Relaxed structures: PdAgO2

In PdAgO2, every O atom was replaced by C or N. Each began in the structure of PdAgO2, and the atoms and the lattice relaxed within its symmetry.

PdAgO2 (P63/mmc), relaxed in r2SCAN (our DFT code):
{"group": "P6_3/mmc", "cell": {"a": 3.158, "c": 12.461}, "sites": [["Ag", "2c", "1/3", "2/3", 0.25], ["O", "4f", "1/3", "2/3", 0.0816], ["Pd", "2a", 0, 0, 0]]}

PdAgO2 (P63/mmc), relaxed in PBEsol (our DFT code):
{"group": "P6_3/mmc", "cell": {"a": 3.134, "c": 12.396}, "sites": [["Ag", "2c", "1/3", "2/3", 0.25], ["O", "4f", "1/3", "2/3", 0.082], ["Pd", "2a", 0, 0, 0]]}

PdAgO2 (P63/mmc), relaxed in LDA (VASP):
{"group": "P6_3/mmc", "cell": {"a": 3.096, "c": 12.282}, "sites": [["Ag", "2c", "1/3", "2/3", 0.25], ["O", "4f", "1/3", "2/3", 0.0828], ["Pd", "2a", 0, 0, 0]]}

PdAgO2 (P63/mmc), relaxed in r2SCAN+rVV10 (our DFT code):
{"group": "P6_3/mmc", "cell": {"a": 3.132, "c": 12.484}, "sites": [["Ag", "2c", "1/3", "2/3", 0.25], ["O", "4f", "1/3", "2/3", 0.0825], ["Pd", "2a", 0, 0, 0]]}

PdAgO2 (P63/mmc), relaxed in MS1 (VASP):
{"group": "P6_3/mmc", "cell": {"a": 3.164, "c": 12.487}, "sites": [["Ag", "2c", "1/3", "2/3", 0.25], ["O", "4f", "1/3", "2/3", 0.0814], ["Pd", "2a", 0, 0, 0]]}

PdAgO2 (P63/mmc), relaxed in HSE06 (our DFT code):
{"group": "P6_3/mmc", "cell": {"a": 3.184, "c": 12.309}, "sites": [["Ag", "2c", "1/3", "2/3", 0.25], ["O", "4f", "1/3", "2/3", 0.0789], ["Pd", "2a", 0, 0, 0]]}

PdAgC2 (P63/mmc), unstable to distortion according to a learned potential, relaxed in PBEsol (our DFT code):
{"group": "P6_3/mmc", "cell": {"a": 2.912, "c": 13.42}, "sites": [["Ag", "2c", "1/3", "2/3", 0.25], ["C", "4f", "1/3", "2/3", 0.0959], ["Pd", "2a", 0, 0, 0]]}

PdAgC2 (P63/mmc), unstable to distortion according to a learned potential, relaxed in LDA (VASP):
{"group": "P6_3/mmc", "cell": {"a": 2.887, "c": 13.328}, "sites": [["Ag", "2c", "1/3", "2/3", 0.25], ["C", "4f", "1/3", "2/3", 0.0963], ["Pd", "2a", 0, 0, 0]]}

PdAgC2 (P63/mmc), unstable to distortion according to a learned potential, relaxed in r2SCAN+rVV10 (our DFT code):
{"group": "P6_3/mmc", "cell": {"a": 2.926, "c": 13.522}, "sites": [["Ag", "2c", "1/3", "2/3", 0.25], ["C", "4f", "1/3", "2/3", 0.0959], ["Pd", "2a", 0, 0, 0]]}

PdAgC2 (P63/mmc), unstable to distortion according to a learned potential, relaxed in MS1 (VASP):
{"group": "P6_3/mmc", "cell": {"a": 2.937, "c": 13.473}, "sites": [["Ag", "2c", "1/3", "2/3", 0.25], ["C", "4f", "1/3", "2/3", 0.0957], ["Pd", "2a", 0, 0, 0]]}

PdAgC2 (P63/mmc), unstable to distortion according to a learned potential, relaxed in HSE06 (our DFT code):
{"group": "P6_3/mmc", "cell": {"a": 2.915, "c": 13.585}, "sites": [["Ag", "2c", "1/3", "2/3", 0.25], ["C", "4f", "1/3", "2/3", 0.0961], ["Pd", "2a", 0, 0, 0]]}

PdAgN2 (P63/mmc), relaxed in PBEsol (our DFT code):
{"group": "P6_3/mmc", "cell": {"a": 3.042, "c": 12.291}, "sites": [["Ag", "2c", "1/3", "2/3", 0.25], ["N", "4f", "1/3", "2/3", 0.0851], ["Pd", "2a", 0, 0, 0]]}

PdAgN2 (P63/mmc), relaxed in LDA (VASP):
{"group": "P6_3/mmc", "cell": {"a": 3.013, "c": 12.181}, "sites": [["Ag", "2c", "1/3", "2/3", 0.25], ["N", "4f", "1/3", "2/3", 0.0855], ["Pd", "2a", 0, 0, 0]]}

PdAgN2 (P63/mmc), relaxed in r2SCAN+rVV10 (our DFT code):
{"group": "P6_3/mmc", "cell": {"a": 3.042, "c": 12.404}, "sites": [["Ag", "2c", "1/3", "2/3", 0.25], ["N", "4f", "1/3", "2/3", 0.0854], ["Pd", "2a", 0, 0, 0]]}

PdAgN2 (P63/mmc), relaxed in MS1 (VASP):
{"group": "P6_3/mmc", "cell": {"a": 3.062, "c": 12.35}, "sites": [["Ag", "2c", "1/3", "2/3", 0.25], ["N", "4f", "1/3", "2/3", 0.0851], ["Pd", "2a", 0, 0, 0]]}

PdAgN2 (P63/mmc), relaxed in HSE06 (our DFT code):
{"group": "P6_3/mmc", "cell": {"a": 3.048, "c": 12.367}, "sites": [["Ag", "2c", "1/3", "2/3", 0.25], ["N", "4f", "1/3", "2/3", 0.0843], ["Pd", "2a", 0, 0, 0]]}

PdAgC2 (P63/mmc), held on the lattice of PdAgO2, relaxed in r2SCAN (our DFT code):
{"group": "P6_3/mmc", "cell": {"a": 3.158, "c": 12.461}, "sites": [["Ag", "2c", "1/3", "2/3", 0.25], ["C", "4f", "1/3", "2/3", 0.0834], ["Pd", "2a", 0, 0, 0]]}

PdAgC2 (P63/mmc), held on the lattice of PdAgO2, relaxed in PBEsol (our DFT code):
{"group": "P6_3/mmc", "cell": {"a": 3.134, "c": 12.397}, "sites": [["Ag", "2c", "1/3", "2/3", 0.25], ["C", "4f", "1/3", "2/3", 0.0841], ["Pd", "2a", 0, 0, 0]]}

PdAgC2 (P63/mmc), held on the lattice of PdAgO2, relaxed in LDA (VASP):
{"group": "P6_3/mmc", "cell": {"a": 3.096, "c": 12.282}, "sites": [["Ag", "2c", "1/3", "2/3", 0.25], ["C", "4f", "1/3", "2/3", 0.0851], ["Pd", "2a", 0, 0, 0]]}

PdAgC2 (P63/mmc), held on the lattice of PdAgO2, relaxed in r2SCAN+rVV10 (our DFT code):
{"group": "P6_3/mmc", "cell": {"a": 3.132, "c": 12.484}, "sites": [["Ag", "2c", "1/3", "2/3", 0.25], ["C", "4f", "1/3", "2/3", 0.0851], ["Pd", "2a", 0, 0, 0]]}

PdAgC2 (P63/mmc), held on the lattice of PdAgO2, relaxed in MS1 (VASP):
{"group": "P6_3/mmc", "cell": {"a": 3.164, "c": 12.487}, "sites": [["Ag", "2c", "1/3", "2/3", 0.25], ["C", "4f", "1/3", "2/3", 0.083], ["Pd", "2a", 0, 0, 0]]}

PdAgC2 (P63/mmc), held on the lattice of PdAgO2, relaxed in HSE06 (our DFT code):
{"group": "P6_3/mmc", "cell": {"a": 3.187, "c": 12.293}, "sites": [["Ag", "2c", "1/3", "2/3", 0.25], ["C", "4f", "1/3", "2/3", 0.077], ["Pd", "2a", 0, 0, 0]]}
